Relaxed structures: Fe3IrSi4

In Fe3IrSi4, every Ir atom was replaced by Mn, Cu or Pt. Each began in the structure of Fe3IrSi4, and the atoms and the lattice relaxed within its symmetry.

Fe3IrSi4 (R3), spin-polarized, relaxed in r2SCAN:
{"group": "R3", "cell": {"a": 6.401, "c": 7.837}, "sites": [["Fe", "9b", 0.0176, 0.7616, 0.9998], ["Ir", "3a", 0, 0, 0.5164], ["Si", "3a", 0, 0, 0.2129], ["Si", "9b", 0.1037, 0.4024, 0.4378]]}

Fe3IrSi4 (R3), spin-polarized, relaxed in HSE06 (doubtful):
{"group": "R3", "cell": {"a": 6.441, "c": 7.994}, "sites": [["Fe", "9b", 0.0993, 0.6821, 0.6667], ["Ir", "3a", 0, 0, 0.4835], ["Si", "3a", 0, 0, 0.7784], ["Si", "9b", 0.0352, 0.2658, 0.232]]}

Fe3MnSi4 (R3), spin-polarized, relaxed in r2SCAN:
{"group": "R3", "cell": {"a": 6.284, "c": 7.804}, "sites": [["Fe", "9b", 0.0879, 0.6855, 0.6668], ["Mn", "3a", 0, 0, 0.4809], ["Si", "3a", 0, 0, 0.7816], ["Si", "9b", 0.0344, 0.2659, 0.2317]]}

Fe3MnSi4 (R3), spin-polarized, relaxed in HSE06 (doubtful):
{"group": "R3", "cell": {"a": 6.422, "c": 8.121}, "sites": [["Fe", "9b", 0.0888, 0.6798, 0.6681], ["Mn", "3a", 0, 0, 0.4741], ["Si", "3a", 0, 0, 0.7722], ["Si", "9b", 0.0355, 0.2717, 0.2358]]}

Fe3CuSi4 (R3), spin-polarized, relaxed in PBEsol:
{"group": "R3", "cell": {"a": 6.23, "c": 7.819}, "sites": [["Cu", "3a", 0, 0, 0.475], ["Fe", "9b", 0.0864, 0.6874, 0.67], ["Si", "3a", 0, 0, 0.7849], ["Si", "9b", 0.0349, 0.2701, 0.2294]]}

Fe3CuSi4 (R3), spin-polarized, relaxed in HSE06 (doubtful):
{"group": "R3", "cell": {"a": 6.307, "c": 7.804}, "sites": [["Cu", "3a", 0, 0, 0.4804], ["Fe", "9b", 0.0824, 0.6852, 0.6678], ["Si", "3a", 0, 0, 0.7937], ["Si", "9b", 0.0319, 0.2653, 0.2268]]}

Fe3PtSi4 (R3), spin-polarized, relaxed in PBEsol:
{"group": "R3", "cell": {"a": 6.377, "c": 7.897}, "sites": [["Fe", "9b", 0.09, 0.6841, 0.6683], ["Pt", "3a", 0, 0, 0.4853], ["Si", "3a", 0, 0, 0.7946], ["Si", "9b", 0.0309, 0.2618, 0.2244]]}

Fe3PtSi4 (R3), spin-polarized, relaxed in HSE06:
{"group": "R3", "cell": {"a": 6.402, "c": 7.859}, "sites": [["Fe", "9b", 0.0859, 0.678, 0.6667], ["Pt", "3a", 0, 0, 0.4897], ["Si", "3a", 0, 0, 0.7982], ["Si", "9b", 0.0318, 0.2607, 0.2233]]}
